Relaxed structures: CdC4N2H4Cl2

Films of CdC4N2H4Cl2 with (100) faces were cut to different thicknesses. Each has the bulk's composition, and bare surfaces. The in-plane lattice was held at the bulk's, and all atoms relaxed.

CdC4N2H4Cl2 (C2/m), relaxed in r2SCAN:
{"group": "C2/m", "cell": {"a": 12.007, "b": 7.576, "c": 3.777, "beta": 93.15}, "sites": [["C", "8j", 0.0899, 0.4084, 0.9149], ["Cd", "2a", 0, 0, 0], ["Cl", "4i", 0.1527, 0, 0.5273], ["H", "8j", 0.1624, 0.3345, 0.8429], ["N", "4g", 0, 0.3174, 0]]}

CdC4N2H4Cl2 (C2/m), relaxed in PBEsol:
{"group": "C2/m", "cell": {"a": 11.882, "b": 7.514, "c": 3.788, "beta": 92.94}, "sites": [["C", "8j", 0.089, 0.4074, 0.8974], ["Cd", "2a", 0, 0, 0], ["Cl", "4i", 0.1526, 0, 0.5282], ["H", "8j", 0.1613, 0.3318, 0.8095], ["N", "4g", 0, 0.3158, 0]]}

CdC4N2H4Cl2 (C2/m), relaxed in r2SCAN+SOC:
{"group": "C2/m", "cell": {"a": 12.006, "b": 7.575, "c": 3.777, "beta": 93.13}, "sites": [["C", "8j", 0.0899, 0.4084, 0.915], ["Cd", "2a", 0, 0, 0], ["Cl", "4i", 0.1526, 0, 0.5271], ["H", "8j", 0.1624, 0.3345, 0.8431], ["N", "4g", 0, 0.3174, 0]]}

CdC4N2H4Cl2 (C2/m), relaxed in HSE06:
{"group": "C2/m", "cell": {"a": 12.66, "b": 7.62, "c": 3.844, "beta": 92.48}, "sites": [["C", "8j", 0.086, 0.4091, 0.0991], ["Cd", "2a", 0, 0, 0], ["Cl", "4i", 0.1423, 0, 0.5174], ["H", "8j", 0.1559, 0.336, 0.1824], ["N", "4g", 0, 0.319, 0]]}

The (100) surface of CdC4N2H4Cl2 (C2/m), 5.8 Å film, relaxed in r2SCAN:
13
Lattice="7.5752 0 0 0 3.7763 0 0 0 16.7535" pbc="T T F"
H 1.273 3.72 6.373
H 6.303 3.72 6.373
Cl 3.788 1.35 6.564
C 0.694 3.503 7.264
C 6.881 3.503 7.264
N 1.379 3.239 8.377
Cd 3.788 3.239 8.377
N 6.196 3.239 8.377
C 0.694 2.975 9.49
C 6.881 2.975 9.49
Cl 3.788 1.352 10.19
H 1.273 2.758 10.38
H 6.303 2.758 10.38

The (100) surface of CdC4N2H4Cl2 (C2/m), 5.8 Å film, relaxed in PBEsol:
13
Lattice="7.5142 0 0 0 3.7852 0 0 0 16.7535" pbc="T T F"
H 1.288 0.2 6.442
H 6.226 0.2 6.442
Cl 3.757 1.338 6.58
C 0.696 3.649 7.302
C 6.818 3.649 7.302
N 1.379 3.247 8.377
Cd 3.757 3.247 8.377
N 6.136 3.247 8.377
C 0.696 2.844 9.452
C 6.818 2.844 9.452
Cl 3.757 1.37 10.173
H 1.288 2.509 10.311
H 6.226 2.509 10.311

The (100) surface of CdC4N2H4Cl2 (C2/m), 5.8 Å film, relaxed in r2SCAN+SOC:
13
Lattice="7.5742 0 0 0 3.7761 0 0 0 16.7535" pbc="T T F"
H 1.273 3.717 6.373
H 6.302 3.717 6.373
Cl 3.787 1.35 6.564
C 0.694 3.502 7.263
C 6.88 3.502 7.263
N 1.379 3.239 8.377
Cd 3.787 3.239 8.377
N 6.195 3.239 8.377
C 0.694 2.977 9.49
C 6.88 2.977 9.49
Cl 3.787 1.352 10.19
H 1.273 2.761 10.381
H 6.302 2.761 10.381

The (100) surface of CdC4N2H4Cl2 (C2/m), 5.8 Å film, relaxed in HSE06:
13
Lattice="7.6171 0 0 0 3.8335 0 0 0 16.7535" pbc="T T F"
H 1.267 3.791 6.382
H 6.35 3.791 6.382
Cl 3.809 1.36 6.584
C 0.693 3.562 7.272
C 6.924 3.562 7.272
N 1.376 3.288 8.377
Cd 3.809 3.288 8.377
N 6.241 3.288 8.377
C 0.693 3.014 9.482
C 6.924 3.014 9.482
Cl 3.809 1.383 10.17
H 1.267 2.786 10.371
H 6.35 2.786 10.371

The (100) surface of CdC4N2H4Cl2 (C2/m), 11.5 Å film, relaxed in r2SCAN:
26
Lattice="7.5752 0 0 0 3.7763 0 0 0 22.5271" pbc="T T F"
H 1.269 3.643 6.277
H 6.306 3.643 6.277
Cl 3.788 1.189 6.449
C 0.693 3.385 7.157
C 6.882 3.385 7.157
Cd 3.788 3.08 8.246
N 1.381 3.07 8.258
N 6.194 3.07 8.258
C 0.695 2.753 9.354
C 6.88 2.753 9.354
Cl 3.788 1.196 10.094
H 1.255 2.483 10.24
H 6.32 2.483 10.24
H 2.533 3.459 12.287
H 5.042 3.459 12.287
Cl 0 0.969 12.433
C 3.093 3.189 13.173
C 4.482 3.189 13.173
Cd 0 2.861 14.282
N 2.406 2.871 14.269
N 5.169 2.871 14.269
C 3.094 2.557 15.37
C 4.481 2.557 15.37
Cl 0 0.977 16.078
H 2.518 2.299 16.25
H 5.057 2.299 16.25

The (100) surface of CdC4N2H4Cl2 (C2/m), 11.5 Å film, relaxed in PBEsol:
26
Lattice="7.5142 0 0 0 3.7852 0 0 0 22.5271" pbc="T T F"
H 1.285 3.747 6.298
H 6.23 3.747 6.298
Cl 3.757 1.084 6.433
C 0.695 3.402 7.156
C 6.819 3.402 7.156
N 1.381 2.99 8.227
Cd 3.757 2.992 8.214
N 6.133 2.99 8.227
C 0.696 2.577 9.296
C 6.818 2.577 9.296
Cl 3.757 1.117 10.042
H 1.267 2.226 10.163
H 6.247 2.226 10.163
H 2.49 3.73 12.364
H 5.024 3.73 12.364
Cl 0 1.053 12.485
C 3.061 3.379 13.231
C 4.453 3.379 13.231
Cd 0 2.964 14.313
N 2.376 2.966 14.3
N 5.138 2.966 14.3
C 3.062 2.553 15.372
C 4.452 2.553 15.372
Cl 0 1.086 16.094
H 2.473 2.209 16.229
H 5.042 2.209 16.229

The (100) surface of CdC4N2H4Cl2 (C2/m), 11.5 Å film, relaxed in r2SCAN+SOC:
26
Lattice="7.5742 0 0 0 3.7761 0 0 0 22.5271" pbc="T T F"
H 1.269 3.647 6.277
H 6.305 3.647 6.277
Cl 3.787 1.19 6.449
C 0.693 3.388 7.157
C 6.881 3.388 7.157
Cd 3.787 3.082 8.245
N 1.381 3.072 8.258
N 6.193 3.072 8.258
C 0.695 2.753 9.353
C 6.879 2.753 9.353
Cl 3.787 1.198 10.093
H 1.255 2.482 10.239
H 6.319 2.482 10.239
H 2.532 3.459 12.288
H 5.042 3.459 12.288
Cl 0 0.967 12.434
C 3.092 3.188 13.174
C 4.482 3.188 13.174
Cd 0 2.859 14.282
N 2.406 2.869 14.27
N 5.168 2.869 14.27
C 3.094 2.553 15.37
C 4.48 2.553 15.37
Cl 0 0.975 16.078
H 2.518 2.294 16.25
H 5.056 2.294 16.25

The (100) surface of CdC4N2H4Cl2 (C2/m), 11.5 Å film, relaxed in HSE06:
26
Lattice="7.6171 0 0 0 3.8335 0 0 0 22.5271" pbc="T T F"
H 1.264 3.76 6.258
H 6.354 3.76 6.258
Cl 3.809 1.182 6.418
C 0.692 3.464 7.129
C 6.925 3.464 7.129
N 1.378 3.108 8.211
Cd 3.809 3.11 8.193
N 6.239 3.108 8.211
C 0.693 2.752 9.29
C 6.924 2.752 9.29
Cl 3.809 1.206 10.014
H 1.251 2.448 10.166
H 6.367 2.448 10.166
H 2.558 3.584 12.361
H 5.059 3.584 12.361
Cl 0 0.992 12.513
C 3.115 3.28 13.237
C 4.502 3.28 13.237
Cd 0 2.922 14.334
N 2.431 2.923 14.316
N 5.186 2.923 14.316
C 3.117 2.567 15.399
C 4.5 2.567 15.399
Cl 0 1.016 16.109
H 2.545 2.271 16.27
H 5.072 2.271 16.27

The (100) surface of CdC4N2H4Cl2 (C2/m), 17.3 Å film, relaxed in r2SCAN:
39
Lattice="7.5752 0 0 0 3.7763 0 0 0 28.3007" pbc="T T F"
H 1.269 3.43 6.132
H 6.306 3.43 6.132
Cl 3.788 0.985 6.305
C 0.693 3.176 7.013
C 6.882 3.176 7.013
N 1.381 2.866 8.115
Cd 3.788 2.876 8.103
N 6.194 2.866 8.115
C 0.695 2.553 9.213
C 6.88 2.553 9.213
Cl 3.788 0.993 9.949
H 1.256 2.288 10.1
H 6.319 2.288 10.1
H 2.535 3.304 12.171
H 5.04 3.304 12.171
Cl 0 0.806 12.318
C 3.094 3.028 13.056
C 4.482 3.028 13.056
Cd 0 2.702 14.15
N 2.404 2.702 14.15
N 5.171 2.702 14.15
C 3.094 2.376 15.245
C 4.482 2.376 15.245
Cl 0 0.822 15.982
H 2.535 2.1 16.13
H 5.04 2.1 16.13
H 1.256 3.117 18.201
H 6.319 3.117 18.201
Cl 3.788 0.636 18.352
C 0.695 2.851 19.088
C 6.88 2.851 19.088
N 1.381 2.538 20.185
Cd 3.788 2.528 20.198
N 6.194 2.538 20.185
C 0.693 2.228 21.288
C 6.882 2.228 21.288
Cl 3.788 0.644 21.996
H 1.269 1.974 22.169
H 6.306 1.974 22.169

The (100) surface of CdC4N2H4Cl2 (C2/m), 17.3 Å film, relaxed in PBEsol:
39
Lattice="7.5142 0 0 0 3.7852 0 0 0 28.3007" pbc="T T F"
H 1.285 3.546 6.151
H 6.23 3.546 6.151
Cl 3.757 0.883 6.285
C 0.695 3.201 7.009
C 6.819 3.201 7.009
N 1.381 2.788 8.08
Cd 3.757 2.789 8.067
N 6.133 2.788 8.08
C 0.696 2.375 9.149
C 6.818 2.375 9.149
Cl 3.757 0.914 9.894
H 1.268 2.024 10.015
H 6.247 2.024 10.015
H 2.494 3.457 12.207
H 5.021 3.457 12.207
Cl 0 0.801 12.336
C 3.062 3.112 13.078
C 4.453 3.112 13.078
Cd 0 2.709 14.15
N 2.373 2.709 14.15
N 5.141 2.709 14.15
C 3.062 2.305 15.223
C 4.453 2.305 15.223
Cl 0 0.831 15.965
H 2.494 1.96 16.094
H 5.021 1.96 16.094
H 1.268 3.393 18.286
H 6.247 3.393 18.286
Cl 3.757 0.719 18.406
C 0.696 3.042 19.152
C 6.818 3.042 19.152
N 1.381 2.629 20.22
Cd 3.757 2.628 20.234
N 6.133 2.629 20.22
C 0.695 2.216 21.292
C 6.819 2.216 21.292
Cl 3.757 0.749 22.016
H 1.285 1.871 22.15
H 6.23 1.871 22.15

The (100) surface of CdC4N2H4Cl2 (C2/m), 17.3 Å film, relaxed in r2SCAN+SOC:
39
Lattice="7.5742 0 0 0 3.7761 0 0 0 28.3007" pbc="T T F"
H 1.269 3.512 6.158
H 6.305 3.512 6.158
Cl 3.787 1.052 6.328
C 0.693 3.251 7.038
C 6.881 3.251 7.038
N 1.381 2.933 8.138
Cd 3.787 2.944 8.125
N 6.193 2.933 8.138
C 0.695 2.612 9.233
C 6.879 2.612 9.233
Cl 3.787 1.06 9.971
H 1.256 2.341 10.118
H 6.318 2.341 10.118
H 2.535 3.397 12.201
H 5.039 3.397 12.201
Cl 0 0.809 12.319
C 3.093 3.079 13.072
C 4.481 3.079 13.072
Cd 0 2.702 14.15
N 2.404 2.702 14.15
N 5.171 2.702 14.15
C 3.093 2.325 15.229
C 4.481 2.325 15.229
Cl 0 0.819 15.981
H 2.535 2.007 16.1
H 5.039 2.007 16.1
H 1.256 3.063 18.182
H 6.318 3.063 18.182
Cl 3.787 0.568 18.329
C 0.695 2.792 19.067
C 6.879 2.792 19.067
N 1.381 2.471 20.163
Cd 3.787 2.461 20.175
N 6.193 2.471 20.163
C 0.693 2.153 21.263
C 6.881 2.153 21.263
Cl 3.787 0.576 21.972
H 1.269 1.892 22.142
H 6.305 1.892 22.142

The (100) surface of CdC4N2H4Cl2 (C2/m), 17.3 Å film, relaxed in HSE06:
39
Lattice="7.6171 0 0 0 3.8335 0 0 0 28.3007" pbc="T T F"
H 1.264 3.533 6.004
H 6.353 3.533 6.004
Cl 3.809 0.954 6.168
C 0.692 3.237 6.875
C 6.925 3.237 6.875
Cd 3.809 2.881 7.944
N 1.378 2.88 7.957
N 6.239 2.88 7.957
C 0.693 2.522 9.035
C 6.924 2.522 9.035
Cl 3.809 0.976 9.764
H 1.252 2.22 9.912
H 6.365 2.22 9.912
H 2.559 3.467 12.216
H 5.058 3.467 12.216
Cl 0 0.818 12.346
C 3.116 3.136 13.083
C 4.501 3.136 13.083
Cd 0 2.743 14.15
N 2.429 2.743 14.15
N 5.188 2.743 14.15
C 3.116 2.35 15.218
C 4.501 2.35 15.218
Cl 0 0.835 15.955
H 2.559 2.019 16.085
H 5.058 2.019 16.085
H 1.252 3.266 18.389
H 6.365 3.266 18.389
Cl 3.809 0.677 18.537
C 0.693 2.964 19.265
C 6.924 2.964 19.265
N 1.378 2.606 20.344
N 6.239 2.606 20.344
Cd 3.809 2.605 20.356
C 0.692 2.249 21.426
C 6.925 2.249 21.426
Cl 3.809 0.699 22.132
H 1.264 1.953 22.297
H 6.353 1.953 22.297
